Computed properties of TiTaNbMo3 (Cmm2)

The starting structure is that of TiMo (Cmmm), with 1/3 of the Ti replaced by Nb and 1/3 of the Ti replaced by Ta in one ordered arrangement.

Method
LDA: plane-wave DFT (VASP), gave the structure
PET-OMat-S: machine-learned potential, relaxed for itself

Computing times, on virtual CPUs of a shared server
Method | k-points | One run
LDA (VASP) | 15×15×3 | 3.4 min on 1 CPU
r2SCAN+rVV10 (VASP) | 15×15×3 | 16 min on 2 CPUs
PET-OMat-S | n/a | under 1 s on 1 CPU
One run is the wall time to compute the 6-atom cell from scratch, at fixed geometry with those k-points, plus any analysis of its bands, orbitals and charges, which differs between methods.

The density of states is a broadened average over interpolated bands, and can be 20% or more from the value at the Fermi level itself.

Properties
Property | Method and value
Formation energy (eV/atom) | LDA gives −0.098, PET-OMat-S gives −0.069
Volume per atom (Å³) | LDA gives 15.71, PET-OMat-S gives 16.61
Bulk modulus (GPa) | PET-OMat-S gives 198
Density of states at E_F (states/eV per atom) | LDA gives 0.89

It has no band gap in LDA, and the states at the Fermi level are mainly Mo d and Ti d.

Stability
At 0 K, PET-OMat-S finds no imaginary vibration in a supercell of 24 atoms.

Structure
The crystal is orthorhombic (Cmm2). Its primitive cell in extended XYZ format, in Å:
6
Lattice="1.5841 -2.2666 0 1.5841 2.2666 0 0 0 13.1297" pbc="T T T"
Ti 1.584 0 10.941
Nb 1.584 0 2.147
Mo 0 0 13.06
Mo 0 0 8.821
Mo 0 0 4.378
Ta 1.584 0 6.606